Tetragonal NaScRu2O6 from first principles

NaScRu2O6 was derived from KScRu2O6 (I-42m; itself made from SrRuO3 by substitution) by replacing K by Na.

How was it computed?
We optimised the atoms and lattice with plane-wave PBEsol in Quantum ESPRESSO, keeping the symmetry. For comparison we relaxed it with the machine-learned potential SevenNet-l3i5 and r2SCAN (VASP).

Computing times, on virtual CPUs of a shared server
Method | k-points | One run
PBEsol (Quantum ESPRESSO) | 8×8×8 | 79 s on 6 CPUs
r2SCAN (VASP) | 8×8×8 | not given
SevenNet-l3i5 | n/a | under 1 s on 1 CPU
One run is the wall time to compute the 10-atom cell from scratch, at fixed geometry with those k-points, plus any analysis of its bands, orbitals and charges, which differs between methods.

A machine-learned potential finds that this structure, once disturbed, distorts and gains at least 103 meV per atom. The density of states is a broadened average over interpolated bands, and can be 20% or more from the value at the Fermi level itself.

What does the calculation predict?
Property | Method and value
Formation energy (eV/atom) | PBEsol gives −1.651, SevenNet-l3i5 gives −1.546
Volume per atom (Å³) | PBEsol gives 10.87, SevenNet-l3i5 gives 11.32, r2SCAN gives 11.04
Density of states at E_F (states/eV per atom) | PBEsol gives 0.62, r2SCAN gives 0.54

It has no band gap in PBEsol, and the states at the Fermi level are mainly Ru d and O p.

What is known of its stability?
At 0 K, SevenNet-l3i5 finds it unstable, with imaginary vibration at the zone centre (down to 227i cm⁻¹).

Where are the atoms?
The crystal is tetragonal (I-42m). Its primitive cell in JSON:
{"lattice_angstrom": [[-2.7121, 2.7121, 3.6959], [2.7121, -2.7121, 3.6959], [2.7121, 2.7121, -3.6959]], "species": ["O", "O", "O", "O", "O", "O", "Na", "Sc", "Ru", "Ru"], "fractional": [[0.051, 0.051, 0.6599], [0.6089, 0.949, 0.0], [0.949, 0.6089, 0.0], [0.3911, 0.3911, 0.3401], [0.0, 0.5, 0.5], [0.5, 0.0, 0.5], [0.5, 0.5, 0.0], [0.0, 0.0, 0.0], [0.75, 0.25, 0.5], [0.25, 0.75, 0.5]]}